Relaxed structures: La8P3NS3

In La8P3NS3, one S atom in 6 was replaced by Cl, Se or Te. All runs used one cell of 30 atoms, in which the atoms and the lattice relaxed.

La8P3NS3 (R-3m), relaxed in HSE06:
{"group": "R-3m", "cell": {"a": 8.346, "c": 20.255}, "sites": [["La", "6c", 0, 0, 0.2484], ["La", "18h", 0.0296, 0.5148, 0.7441], ["N", "3a", 0, 0, 0], ["P", "9d", 0, 0.5, 0.5], ["S", "9e", 0, 0.5, 0]]}

La8P3NS3 (R-3m), relaxed in HISS:
{"group": "R-3m", "cell": {"a": 8.35, "c": 20.27}, "sites": [["La", "6c", 0, 0, 0.2483], ["La", "18h", 0.0288, 0.5144, 0.7444], ["N", "3a", 0, 0, 0], ["P", "9d", 0, 0.5, 0.5], ["S", "9e", 0, 0.5, 0]]}

Cl substituting for S in La8P3NS3 (R-3m), 1 in 6, relaxed in r2SCAN:
{"group": "C2/m", "cell": {"a": 14.522, "b": 8.415, "c": 14.351, "beta": 109.78}, "sites": [["Cl", "2c", 0, 0, 0.5], ["La", "4i", 0.1129, 0, 0.8836], ["La", "4i", 0.1134, 0.5, 0.3846], ["La", "4i", 0.1236, 0.5, 0.8727], ["La", "4i", 0.1278, 0, 0.3713], ["La", "8j", 0.1141, 0.2269, 0.1157], ["La", "8j", 0.1155, 0.2789, 0.6165], ["N", "2a", 0, 0, 0], ["N", "2d", 0, 0.5, 0.5], ["P", "4i", 0.2498, 0.5, 0.7507], ["P", "8j", 0.0002, 0.2489, 0.2509], ["S", "2b", 0, 0.5, 0], ["S", "4e", 0.25, 0.25, 0], ["S", "4f", 0.25, 0.25, 0.5]]}

Cl substituting for S in La8P3NS3 (R-3m), 1 in 6, relaxed in PBEsol:
{"group": "C2/m", "cell": {"a": 14.324, "b": 8.294, "c": 14.153, "beta": 109.76}, "sites": [["Cl", "2c", 0, 0, 0.5], ["La", "4i", 0.1129, 0, 0.8852], ["La", "4i", 0.1133, 0.5, 0.3856], ["La", "4i", 0.1241, 0.5, 0.8737], ["La", "4i", 0.1276, 0, 0.3725], ["La", "8j", 0.1135, 0.2263, 0.1145], ["La", "8j", 0.1146, 0.2789, 0.615], ["N", "2a", 0, 0, 0], ["N", "2d", 0, 0.5, 0.5], ["P", "4i", 0.2497, 0.5, 0.7503], ["P", "8j", 0.0001, 0.2489, 0.2508], ["S", "2b", 0, 0.5, 0], ["S", "4e", 0.25, 0.25, 0], ["S", "4f", 0.25, 0.25, 0.5]]}

Cl substituting for S in La8P3NS3 (R-3m), 1 in 6, relaxed in HSE06:
{"group": "C2/m", "cell": {"a": 14.456, "b": 8.382, "c": 14.297, "beta": 109.79}, "sites": [["Cl", "2c", 0, 0, 0.5], ["La", "4i", 0.113, 0, 0.8834], ["La", "4i", 0.1134, 0.5, 0.3845], ["La", "4i", 0.1234, 0.5, 0.8724], ["La", "4i", 0.1281, 0, 0.3707], ["La", "8j", 0.1143, 0.2272, 0.1159], ["La", "8j", 0.1158, 0.279, 0.6168], ["N", "2a", 0, 0, 0], ["N", "2d", 0, 0.5, 0.5], ["P", "4i", 0.2497, 0.5, 0.7509], ["P", "8j", 0.0003, 0.2488, 0.2509], ["S", "2b", 0, 0.5, 0], ["S", "4e", 0.25, 0.25, 0], ["S", "4f", 0.25, 0.25, 0.5]]}

Cl substituting for S in La8P3NS3 (R-3m), 1 in 6, relaxed in HISS:
{"group": "C2/m", "cell": {"a": 14.463, "b": 8.386, "c": 14.305, "beta": 109.78}, "sites": [["Cl", "2c", 0, 0, 0.5], ["La", "4i", 0.1132, 0, 0.8829], ["La", "4i", 0.1135, 0.5, 0.3841], ["La", "4i", 0.1233, 0.5, 0.8721], ["La", "4i", 0.1279, 0, 0.3705], ["La", "8j", 0.1146, 0.2276, 0.1163], ["La", "8j", 0.1161, 0.2783, 0.6173], ["N", "2a", 0, 0, 0], ["N", "2d", 0, 0.5, 0.5], ["P", "4i", 0.2498, 0.5, 0.7509], ["P", "8j", 0.0003, 0.2488, 0.2509], ["S", "2b", 0, 0.5, 0], ["S", "4e", 0.25, 0.25, 0], ["S", "4f", 0.25, 0.25, 0.5]]}

Se substituting for S in La8P3NS3 (R-3m), 1 in 6, relaxed in r2SCAN:
{"group": "C2/m", "cell": {"a": 14.547, "b": 8.42, "c": 14.428, "beta": 109.75}, "sites": [["La", "4i", 0.1125, 0, 0.8841], ["La", "4i", 0.113, 0.5, 0.3844], ["La", "4i", 0.1241, 0.5, 0.8739], ["La", "4i", 0.1262, 0, 0.3703], ["La", "8j", 0.1138, 0.2271, 0.1148], ["La", "8j", 0.1158, 0.2771, 0.6179], ["N", "2a", 0, 0, 0], ["N", "2d", 0, 0.5, 0.5], ["P", "4i", 0.2492, 0, 0.2471], ["P", "8j", 0.0002, 0.2505, 0.2496], ["S", "2b", 0, 0.5, 0], ["S", "4e", 0.25, 0.25, 0], ["S", "4f", 0.25, 0.25, 0.5], ["Se", "2c", 0, 0, 0.5]]}

Se substituting for S in La8P3NS3 (R-3m), 1 in 6, relaxed in PBEsol:
{"group": "C2/m", "cell": {"a": 14.35, "b": 8.308, "c": 14.23, "beta": 109.77}, "sites": [["La", "4i", 0.1123, 0, 0.8856], ["La", "4i", 0.1128, 0.5, 0.3858], ["La", "4i", 0.1244, 0.5, 0.8749], ["La", "4i", 0.1266, 0, 0.3712], ["La", "8j", 0.1131, 0.2264, 0.1134], ["La", "8j", 0.1152, 0.2783, 0.6166], ["N", "2a", 0, 0, 0], ["N", "2d", 0, 0.5, 0.5], ["P", "4i", 0.2491, 0, 0.2468], ["P", "8j", 0.0002, 0.2505, 0.2496], ["S", "2b", 0, 0.5, 0], ["S", "4e", 0.25, 0.25, 0], ["S", "4f", 0.25, 0.25, 0.5], ["Se", "2c", 0, 0, 0.5]]}

Se substituting for S in La8P3NS3 (R-3m), 1 in 6, relaxed in HSE06:
{"group": "C2/m", "cell": {"a": 14.481, "b": 8.382, "c": 14.376, "beta": 109.73}, "sites": [["La", "4i", 0.1125, 0, 0.8838], ["La", "4i", 0.1132, 0.5, 0.3843], ["La", "4i", 0.1239, 0.5, 0.8735], ["La", "4i", 0.1261, 0, 0.3699], ["La", "8j", 0.114, 0.2275, 0.115], ["La", "8j", 0.116, 0.2768, 0.6181], ["N", "2a", 0, 0, 0], ["N", "2d", 0, 0.5, 0.5], ["P", "4i", 0.2492, 0, 0.2471], ["P", "8j", 0.0002, 0.2505, 0.2496], ["S", "2b", 0, 0.5, 0], ["S", "4e", 0.25, 0.25, 0], ["S", "4f", 0.25, 0.25, 0.5], ["Se", "2c", 0, 0, 0.5]]}

Se substituting for S in La8P3NS3 (R-3m), 1 in 6, relaxed in HISS:
{"group": "C2/m", "cell": {"a": 14.489, "b": 8.385, "c": 14.386, "beta": 109.72}, "sites": [["La", "4i", 0.1128, 0, 0.8832], ["La", "4i", 0.1134, 0.5, 0.3837], ["La", "4i", 0.1239, 0.5, 0.8732], ["La", "4i", 0.126, 0, 0.3697], ["La", "8j", 0.1144, 0.2281, 0.1156], ["La", "8j", 0.1164, 0.276, 0.6186], ["N", "2a", 0, 0, 0], ["N", "2d", 0, 0.5, 0.5], ["P", "4i", 0.2493, 0, 0.2471], ["P", "8j", 0.0002, 0.2504, 0.2496], ["S", "2b", 0, 0.5, 0], ["S", "4e", 0.25, 0.25, 0], ["S", "4f", 0.25, 0.25, 0.5], ["Se", "2c", 0, 0, 0.5]]}

Te substituting for S in La8P3NS3 (R-3m), 1 in 6, relaxed in r2SCAN:
{"group": "C2/m", "cell": {"a": 14.598, "b": 8.488, "c": 14.502, "beta": 109.93}, "sites": [["La", "4i", 0.1115, 0, 0.884], ["La", "4i", 0.1129, 0.5, 0.3858], ["La", "4i", 0.1236, 0.5, 0.8752], ["La", "4i", 0.1294, 0, 0.3658], ["La", "8j", 0.1127, 0.2265, 0.1128], ["La", "8j", 0.1181, 0.285, 0.6214], ["N", "2a", 0, 0, 0], ["N", "2d", 0, 0.5, 0.5], ["P", "4i", 0.2476, 0, 0.2414], ["P", "8j", 0.0007, 0.2515, 0.2487], ["S", "2b", 0, 0.5, 0], ["S", "4e", 0.25, 0.25, 0], ["S", "4f", 0.25, 0.25, 0.5], ["Te", "2c", 0, 0, 0.5]]}

Te substituting for S in La8P3NS3 (R-3m), 1 in 6, relaxed in PBEsol:
{"group": "C2/m", "cell": {"a": 14.395, "b": 8.38, "c": 14.296, "beta": 109.97}, "sites": [["La", "4i", 0.1115, 0, 0.8855], ["La", "4i", 0.1128, 0.5, 0.3868], ["La", "4i", 0.124, 0.5, 0.8764], ["La", "4i", 0.1298, 0, 0.3665], ["La", "8j", 0.112, 0.2258, 0.1115], ["La", "8j", 0.1176, 0.2861, 0.6202], ["N", "2a", 0, 0, 0], ["N", "2d", 0, 0.5, 0.5], ["P", "4i", 0.2475, 0, 0.241], ["P", "8j", 0.0006, 0.2515, 0.2488], ["S", "2b", 0, 0.5, 0], ["S", "4e", 0.25, 0.25, 0], ["S", "4f", 0.25, 0.25, 0.5], ["Te", "2c", 0, 0, 0.5]]}

Te substituting for S in La8P3NS3 (R-3m), 1 in 6, relaxed in HSE06:
{"group": "C2/m", "cell": {"a": 14.53, "b": 8.45, "c": 14.448, "beta": 109.91}, "sites": [["La", "4i", 0.1114, 0, 0.8837], ["La", "4i", 0.1132, 0.5, 0.3858], ["La", "4i", 0.1234, 0.5, 0.8748], ["La", "4i", 0.1292, 0, 0.3654], ["La", "8j", 0.1128, 0.2266, 0.113], ["La", "8j", 0.1181, 0.2846, 0.6214], ["N", "2a", 0, 0, 0], ["N", "2d", 0, 0.5, 0.5], ["P", "4i", 0.2478, 0, 0.2416], ["P", "8j", 0.0007, 0.2514, 0.2487], ["S", "2b", 0, 0.5, 0], ["S", "4e", 0.25, 0.25, 0], ["S", "4f", 0.25, 0.25, 0.5], ["Te", "2c", 0, 0, 0.5]]}

Te substituting for S in La8P3NS3 (R-3m), 1 in 6, relaxed in HISS:
{"group": "C2/m", "cell": {"a": 14.538, "b": 8.452, "c": 14.458, "beta": 109.89}, "sites": [["La", "4i", 0.1117, 0, 0.8831], ["La", "4i", 0.1133, 0.5, 0.3853], ["La", "4i", 0.1233, 0.5, 0.8744], ["La", "4i", 0.1291, 0, 0.3653], ["La", "8j", 0.1132, 0.2272, 0.1136], ["La", "8j", 0.1183, 0.2839, 0.6218], ["N", "2a", 0, 0, 0], ["N", "2d", 0, 0.5, 0.5], ["P", "4i", 0.2478, 0, 0.2418], ["P", "8j", 0.0006, 0.2514, 0.2487], ["S", "2b", 0, 0.5, 0], ["S", "4e", 0.25, 0.25, 0], ["S", "4f", 0.25, 0.25, 0.5], ["Te", "2c", 0, 0, 0.5]]}
